Relaxed structures: MoWS4

In strained MoWS4, one Mo atom in 4 was replaced by V, Sb or Re. All runs used one cell of 24 atoms, in which the atoms and the lattice normal to the strained plane relaxed.

MoWS4 (P-6m2), under -1% of biaxial strain in the (0001) plane, relaxed in PBE+D3(BJ) (VASP):
{"group": "P-6m2", "cell": {"a": 3.119, "c": 12.145}, "sites": [["Mo", "1b", 0, 0, 0.5], ["S", "2g", 0, 0, 0.1307], ["S", "2h", "1/3", "2/3", 0.3703], ["W", "1c", "1/3", "2/3", 0]]}

V substituting for Mo in MoWS4 (P-6m2), under -1% of biaxial strain in the (0001) plane, 1 in 4, relaxed in PBE+D3(BJ) (VASP):
{"group": "P-6m2", "cell": {"a": 6.239, "c": 11.958}, "sites": [["Mo", "3k", 0.0004, 0.5002, 0.5], ["S", "2g", 0, 0, 0.1325], ["S", "2h", "1/3", "2/3", 0.3689], ["S", "6n", 0.3264, 0.1632, 0.372], ["S", "6n", 0.5001, 0.0002, 0.1326], ["V", "1b", 0, 0, 0.5], ["W", "1c", "1/3", "2/3", 0], ["W", "3j", 0.3333, 0.1667, 0]]}

Sb substituting for Mo in MoWS4 (P-6m2), under -1% of biaxial strain in the (0001) plane, 1 in 4, spin-polarized, relaxed in PBE+D3(BJ) (VASP):
{"group": "P-6m2", "cell": {"a": 6.239, "c": 12.142}, "sites": [["Mo", "3k", 0.5004, 0.0008, 0.5], ["S", "2g", 0, 0, 0.1306], ["S", "2h", "1/3", "2/3", 0.3717], ["S", "6n", 0.3512, 0.1756, 0.3651], ["S", "6n", 0.5, 0, 0.1308], ["Sb", "1b", 0, 0, 0.5], ["W", "1c", "1/3", "2/3", 0], ["W", "3j", 0.3334, 0.1667, 0]]}

Re substituting for Mo in MoWS4 (P-6m2), under -1% of biaxial strain in the (0001) plane, 1 in 4, spin-polarized, relaxed in PBE+D3(BJ) (VASP):
{"group": "P-6m2", "cell": {"a": 6.239, "c": 12.095}, "sites": [["Mo", "3k", 0.003, 0.5015, 0.5], ["Re", "1b", 0, 0, 0.5], ["S", "2g", 0, 0, 0.1314], ["S", "2h", "1/3", "2/3", 0.368], ["S", "6n", 0.3319, 0.166, 0.3694], ["S", "6n", 0.5, 0.0001, 0.1314], ["W", "1c", "1/3", "2/3", 0], ["W", "3j", 0.3332, 0.1666, 0]]}
